Relaxed structures: Hg2PbSnS4

In Hg2PbSnS4, every Hg atom was replaced by Mg or Cd. Each began in the structure of Hg2PbSnS4, and the atoms and the lattice relaxed within its symmetry.

Hg2PbSnS4 (Cmmm), unstable to distortion according to a learned potential, relaxed in r2SCAN (our DFT code):
{"group": "Cmmm", "cell": {"a": 8.049, "b": 11.368, "c": 4.027}, "sites": [["Hg", "4e", 0.25, 0.25, 0], ["Pb", "2d", 0, 0, 0.5], ["S", "4g", 0.2404, 0.5, 0], ["S", "4j", 0, 0.2549, 0.5], ["Sn", "2c", 0, 0.5, 0.5]]}

Hg2PbSnS4 (Cmmm), unstable to distortion according to a learned potential, relaxed in LDA (CP2K):
{"group": "Cmmm", "cell": {"a": 7.877, "b": 11.153, "c": 3.947}, "sites": [["Hg", "4e", 0.25, 0.25, 0], ["Pb", "2d", 0, 0, 0.5], ["S", "4g", 0.2423, 0.5, 0], ["S", "4j", 0, 0.2538, 0.5], ["Sn", "2c", 0, 0.5, 0.5]]}

Mg2PbSnS4 (Cmmm), unstable to distortion according to a learned potential, relaxed in PBEsol (our DFT code):
{"group": "Cmmm", "cell": {"a": 7.878, "b": 11.121, "c": 3.939}, "sites": [["Mg", "4e", 0.25, 0.25, 0], ["Pb", "2d", 0, 0, 0.5], ["S", "4g", 0.2432, 0.5, 0], ["S", "4j", 0, 0.2533, 0.5], ["Sn", "2c", 0, 0.5, 0.5]]}

Mg2PbSnS4 (Cmmm), unstable to distortion according to a learned potential, relaxed in LDA (CP2K):
{"group": "Cmmm", "cell": {"a": 7.805, "b": 11.023, "c": 3.899}, "sites": [["Mg", "4e", 0.25, 0.25, 0], ["Pb", "2d", 0, 0, 0.5], ["S", "4g", 0.2441, 0.5, 0], ["S", "4j", 0, 0.253, 0.5], ["Sn", "2c", 0, 0.5, 0.5]]}

Cd2PbSnS4 (Cmmm), unstable to distortion according to a learned potential, relaxed in PBEsol (our DFT code):
{"group": "Cmmm", "cell": {"a": 7.947, "b": 11.208, "c": 3.97}, "sites": [["Cd", "4e", 0.25, 0.25, 0], ["Pb", "2d", 0, 0, 0.5], ["S", "4g", 0.2424, 0.5, 0], ["S", "4j", 0, 0.2537, 0.5], ["Sn", "2c", 0, 0.5, 0.5]]}

Cd2PbSnS4 (Cmmm), unstable to distortion according to a learned potential, relaxed in LDA (CP2K):
{"group": "Cmmm", "cell": {"a": 7.882, "b": 11.123, "c": 3.937}, "sites": [["Cd", "4e", 0.25, 0.25, 0], ["Pb", "2d", 0, 0, 0.5], ["S", "4g", 0.2436, 0.5, 0], ["S", "4j", 0, 0.2531, 0.5], ["Sn", "2c", 0, 0.5, 0.5]]}

Cd2PbSnS4 (Cmmm), held on the lattice of Hg2PbSnS4, relaxed in r2SCAN (our DFT code):
{"group": "Cmmm", "cell": {"a": 8.049, "b": 11.368, "c": 4.027}, "sites": [["Cd", "4e", 0.25, 0.25, 0], ["Pb", "2d", 0, 0, 0.5], ["S", "4g", 0.2429, 0.5, 0], ["S", "4j", 0, 0.2534, 0.5], ["Sn", "2c", 0, 0.5, 0.5]]}

Cd2PbSnS4 (Cmmm), held on the lattice of Hg2PbSnS4, relaxed in PBEsol (our DFT code):
{"group": "Cmmm", "cell": {"a": 7.955, "b": 11.235, "c": 3.983}, "sites": [["Cd", "4e", 0.25, 0.25, 0], ["Pb", "2d", 0, 0, 0.5], ["S", "4g", 0.2424, 0.5, 0], ["S", "4j", 0, 0.2537, 0.5], ["Sn", "2c", 0, 0.5, 0.5]]}

Cd2PbSnS4 (Cmmm), held on the lattice of Hg2PbSnS4, relaxed in LDA (CP2K):
{"group": "Cmmm", "cell": {"a": 7.877, "b": 11.154, "c": 3.947}, "sites": [["Cd", "4e", 0.25, 0.25, 0], ["Pb", "2d", 0, 0, 0.5], ["S", "4g", 0.2436, 0.5, 0], ["S", "4j", 0, 0.2531, 0.5], ["Sn", "2c", 0, 0.5, 0.5]]}
